Relaxed structures: La3LuO4Cl4

In La3LuO4Cl4, every Lu atom was replaced by Sc, Y, Pr or Bi. Each began in the structure of La3LuO4Cl4, and the atoms and the lattice relaxed within its symmetry.

La3BiO4Cl4 (I4mm), relaxed in r2SCAN (VASP):
{"group": "I4mm", "cell": {"a": 5.745, "c": 14.113}, "sites": [["Bi", "2a", 0, 0, 0.8267], ["Cl", "2a", 0, 0, 0.0764], ["Cl", "2a", 0, 0, 0.5661], ["Cl", "4b", 0, 0.5, 0.4356], ["La", "2a", 0, 0, 0.3403], ["La", "4b", 0, 0.5, 0.1597], ["O", "8c", 0.2457, 0.2457, 0.75]]}
